Monoclinic Ca2GeTe4 from first principles

Ca2GeTe4 was built from Ba2SiTe4 (P21/m) by replacing Si by Ge, then replacing Ba by Ca.

How was it computed?
We optimised the atoms and lattice with plane-wave r2SCAN in our DFT code, keeping the symmetry. We then ran the hybrid HSE06 (VASP) on the result. For comparison we relaxed it with PBEsol (our DFT code).

Computing times, on virtual CPUs of a shared AMD EPYC server
Method | k-points | One run
r2SCAN (our DFT code) | 5×4×4 | 2.1 min on 2 CPUs
r2SCAN (GPAW) | 5×4×4 | not given
PBEsol (our DFT code) | 5×4×4 | 96 s on 1 CPU
mTASK (VASP) | 5×4×4 | not given
r2SCAN+SOC (our DFT code) | 5×4×4 | 3.7 min on 6 CPUs
HSE06 (VASP) | 3×3×2 | not given
One run is the wall time to compute the 14-atom cell from scratch, at fixed geometry with those k-points, plus any analysis of its bands, orbitals and charges, which differs between methods.

A machine-learned potential finds that this structure, once disturbed, distorts and gains at least 34 meV per atom. Spin-orbit coupling is left out of the properties listed below, though the crystal holds Te. The density of states is a broadened average over interpolated bands, and can be 20% or more from the value at the Fermi level itself.

Where are the atoms?
The crystal is monoclinic (P21/m). Its primitive cell in extended XYZ format, in Å:
14
Lattice="7.3663 0 0.2438 0 7.6702 0 -2.7134 0 8.0607" pbc="T T T"
Ge 5.055 1.918 1.688
Ge -0.402 5.753 6.617
Te 3.149 1.918 3.404
Te 1.504 5.753 4.901
Te 1.769 1.918 7.245
Te 2.884 5.753 1.06
Te 6.68 3.866 2.225
Te -2.027 3.804 6.079
Te -2.027 0.031 6.079
Te 6.68 7.639 2.225
Ca 1.605 1.918 0.578
Ca 3.047 5.753 7.727
Ca 0.057 1.918 4.477
Ca 4.596 5.753 3.828

What is known of its stability?
At 0 K, PBEsol finds it unstable, with imaginary vibration at the zone centre (down to 55i cm⁻¹).

What does the calculation predict?
Property | Method and value
Band gap (eV) | r2SCAN gives 0.25, HSE06 gives 0.60, PBEsol gives 0.00
Formation energy (eV/atom) | r2SCAN gives −0.986, PBEsol gives −0.822
Volume per atom (Å³) | r2SCAN gives 32.89, PBEsol gives 30.86
Density of states within 0.4 eV of E_F (states/eV per atom) | PBEsol gives 0.16

mTASK in the program VASP disagrees on the band gap, giving 0.90 eV.